Relaxed structures: InAlO3

One point defect at a time was put into InAlO3: In-on-Al antisite (4-fold site); In-on-Al antisite (6-fold site). The perfect cell has 30 atoms. Its lattice was held, and the atoms relaxed.

InAlO3 (P1), relaxed in r2SCAN (VASP):
30
Lattice="-1.6118 -3.0919 6.1956 -4.3924 -1.5459 -5.9548 6.0042 -4.6378 -0.2408" pbc="T T T"
O 0.953 -4.639 -4.706
In -3.162 -3.092 -3.892
O -1.163 -3.092 -3.195
O 2.761 -6.184 -2.577
O -3.243 -4.638 -2.336
Al -1.267 -4.638 -1.879
Al -1.267 -1.546 -1.879
O 0.62 -7.729 -1.511
O 0.62 -4.638 -1.511
Al 1.495 -6.184 -1.267
Al 1.495 -3.092 -1.267
O 4.427 -4.638 -1.12
Al -4.509 -4.638 -1.026
O -1.577 -6.184 -0.879
O -1.577 -3.092 -0.879
O 2.125 -6.183 0.466
O 2.125 -3.092 0.466
O -3.879 -4.638 0.707
In 4.05 -4.639 0.853
In -1.954 -6.185 1.094
In -1.954 -3.093 1.094
O -0.659 -4.639 1.489
O -0.659 -1.547 1.489
In 1.23 -7.729 2.063
In 1.23 -4.638 2.063
O 3.229 -4.638 2.759
O -2.775 -3.092 3
O 1.15 -6.184 3.619
Al 3.126 -6.184 4.076
O -0.992 -4.638 4.685

A neutral In-on-Al antisite (4-fold site) in InAlO3 (P1), 30-atom cell, relaxed in r2SCAN (VASP):
30
Lattice="-1.6118 -3.0919 6.1956 -4.3924 -1.5459 -5.9548 6.0042 -4.6378 -0.2408" pbc="T T T"
O 1.004 -4.636 -4.781
In -3.101 -3.116 -4.021
O -1.117 -6.133 -3.159
O -1.136 -3.101 -3.199
O 2.831 -6.211 -2.799
O -3.244 -4.63 -2.354
Al -1.316 -4.591 -1.882
Al -1.296 -1.552 -1.908
O 0.487 -7.935 -1.487
O 0.502 -4.434 -1.509
Al 1.514 -3.035 -1.256
In 1.484 -6.186 -1.243
O 4.224 -4.703 -1.108
Al -4.481 -4.69 -1.037
O -1.562 -6.183 -0.876
O -1.747 -3.043 -0.88
O 2.146 -3.074 0.463
O 2.189 -6.174 0.723
O -3.824 -4.654 0.673
In 4.092 -4.64 0.899
In -1.901 -6.176 1.106
In -1.91 -3.096 1.13
O -0.594 -4.633 1.441
O -0.631 -1.551 1.489
In 1.27 -7.713 2.03
In 1.27 -4.628 2.104
O -2.741 -3.114 3.036
O 1.154 -6.172 3.631
Al 3.068 -6.241 4.109
O -1.024 -4.637 4.712

A neutral In-on-Al antisite (4-fold site) in InAlO3 (P1), 30-atom cell, relaxed in PBE (VASP):
30
Lattice="-1.6304 -3.1315 6.2617 -4.4328 -1.5657 -6.0156 6.0632 -4.6972 -0.246" pbc="T T T"
O 1.016 -4.695 -4.838
In -3.131 -3.151 -4.062
O -1.133 -6.206 -3.199
O -1.15 -3.138 -3.237
O 2.857 -6.291 -2.818
O -3.269 -4.691 -2.371
Al -1.328 -4.648 -1.902
Al -1.31 -1.572 -1.922
O 0.495 -8.042 -1.516
O 0.511 -4.488 -1.542
In 1.478 -6.266 -1.252
Al 1.523 -3.071 -1.27
O 4.281 -4.764 -1.119
Al -4.527 -4.753 -1.048
O -1.548 -6.263 -0.889
O -1.744 -3.084 -0.889
O 2.159 -3.106 0.46
O 2.197 -6.256 0.728
O -3.864 -4.718 0.673
In 4.14 -4.701 0.909
In -1.917 -6.256 1.113
In -1.926 -3.137 1.142
O -0.606 -4.693 1.46
O -0.644 -1.575 1.52
In 1.275 -7.809 2.064
In 1.277 -4.687 2.131
O -2.777 -3.155 3.068
O 1.169 -6.247 3.679
Al 3.097 -6.325 4.159
O -1.034 -4.695 4.753

A neutral In-on-Al antisite (6-fold site) in InAlO3 (P1), 30-atom cell, relaxed in r2SCAN (VASP):
30
Lattice="-1.6118 -3.0919 6.1956 -4.3924 -1.5459 -5.9548 6.0042 -4.6378 -0.2408" pbc="T T T"
O 0.989 -4.609 -4.755
In -3.179 -3.114 -3.934
O -1.167 -3.261 -3.222
O 2.604 -6.197 -2.676
O -3.277 -4.665 -2.436
Al -1.276 -4.692 -1.922
In -1.212 -1.552 -1.809
O 0.631 -7.759 -1.463
O 0.617 -4.615 -1.465
Al 1.462 -6.184 -1.265
Al 1.624 -3.134 -1.252
O 4.197 -4.432 -1.074
Al -4.367 -4.603 -0.994
O -1.621 -6.173 -0.883
O -1.793 -3.318 -0.838
O 2.112 -6.17 0.455
O 2.137 -3.135 0.513
O -3.827 -4.624 0.787
In 4.083 -4.604 0.913
In -1.946 -6.181 1.09
In -1.941 -3.094 1.135
O -0.605 -1.539 1.192
O -0.722 -4.643 1.649
In 1.248 -7.712 2.046
In 1.237 -4.65 1.988
O 3.25 -7.542 2.758
O 3.269 -4.653 2.789
O 1.135 -6.152 3.538
Al 3.114 -6.129 4.064
O -0.772 -4.637 4.829

A neutral In-on-Al antisite (6-fold site) in InAlO3 (P1), 30-atom cell, relaxed in PBE (VASP):
30
Lattice="-1.6304 -3.1315 6.2617 -4.4328 -1.5657 -6.0156 6.0632 -4.6972 -0.246" pbc="T T T"
O 0.996 -4.667 -4.799
In -3.212 -3.155 -3.968
O -1.183 -3.302 -3.26
O 2.63 -6.275 -2.704
O -3.302 -4.726 -2.451
Al -1.288 -4.751 -1.941
In -1.226 -1.571 -1.831
O 0.641 -7.86 -1.488
O 0.627 -4.674 -1.492
Al 1.469 -6.263 -1.281
Al 1.632 -3.174 -1.267
O 4.252 -4.491 -1.087
Al -4.416 -4.663 -1.004
O -1.612 -6.252 -0.892
O -1.792 -3.357 -0.846
O 2.117 -6.249 0.455
O 2.151 -3.179 0.511
O -3.865 -4.682 0.786
In 4.128 -4.662 0.921
In -1.959 -6.257 1.101
In -1.955 -3.136 1.147
O -0.614 -1.56 1.209
O -0.738 -4.703 1.69
In 1.247 -4.71 2.01
In 1.255 -7.808 2.07
O 3.274 -7.638 2.782
O 3.296 -4.713 2.815
O 1.149 -6.23 3.584
Al 3.143 -6.209 4.108
O -0.783 -4.696 4.876
